Ga4As2N3Sb3 (Cm)

Ga4As2N3Sb3 was modelled from Ga4Al2N3Sb3 (Cm; itself made from GaN by substitution) by replacing Al by As.

VASP relaxed the cell in r2SCAN, with PBE PAW potentials (N, Ga_d, As, Sb), a 520 eV cutoff, Gaussian smearing of 0.1 eV. A copy was also relaxed with PBEsol (VASP).

Computing times, on virtual CPUs of a shared Intel Xeon server
Method | k-points | One run
r2SCAN (VASP) | 9×5×9 | 4.7 min on 16 CPUs
PBEsol (VASP) | 9×5×9 | 3.4 min on 8 CPUs
rSCAN (VASP) | 9×5×9 | 6.8 min on 12 CPUs
One run is the wall time to compute the 12-atom cell from scratch, at fixed geometry with those k-points, plus any analysis of its bands, orbitals and charges, which differs between methods.

An atom moved by 1.3 Å as the cell relaxed, so its bonds may not be those that it was built with. The cell's proportions changed by 48% as it relaxed. A machine-learned potential finds that this structure, once disturbed, distorts and gains at least 42 meV per atom. In a related crystal, the density of states within 0.4 eV of E_F still moved on a denser k-mesh. The density of states is a broadened average over interpolated bands, and can be 20% or more from the value at the Fermi level itself.

Property | Method and value
Formation energy (eV/atom) | r2SCAN gives 0.072, PBEsol gives 0.058
Volume per atom (Å³) | r2SCAN gives 20.41, PBEsol gives 18.81
Density of states within 0.4 eV of E_F (states/eV per atom) | r2SCAN gives 0.21, PBEsol gives 0.25

It has no band gap in r2SCAN, and the states at the Fermi level are mainly Sb p and Ga p.

At 0 K, the machine-learned potential PET-MAD-S 1.6 finds it unstable, with imaginary vibration at the zone centre (down to 42i cm⁻¹). In r2SCAN it is unstable against its elements.

The crystal is monoclinic (Cm). Its primitive cell in fractional coordinates:
a, b, c = 3.116, 8.178, 13.547 Å; α, β, γ = 134.05°, 96.6°, 90°
N 0.4587 0.3026 0.9173
N 0.1002 0.6033 0.2003
N 0.8459 0.0903 0.6918
As 0.937 0.3902 0.874
As 0.772 0.0763 0.5439
Ga 0.5512 0.4091 0.1024
Ga 0.3587 0.9524 0.7173
Ga 0.1939 0.7303 0.3877
Ga 0.1202 0.8941 0.2403
Sb 0.5346 0.0454 0.0692
Sb 0.2274 0.4957 0.4549
Sb 0.9004 0.7602 0.8009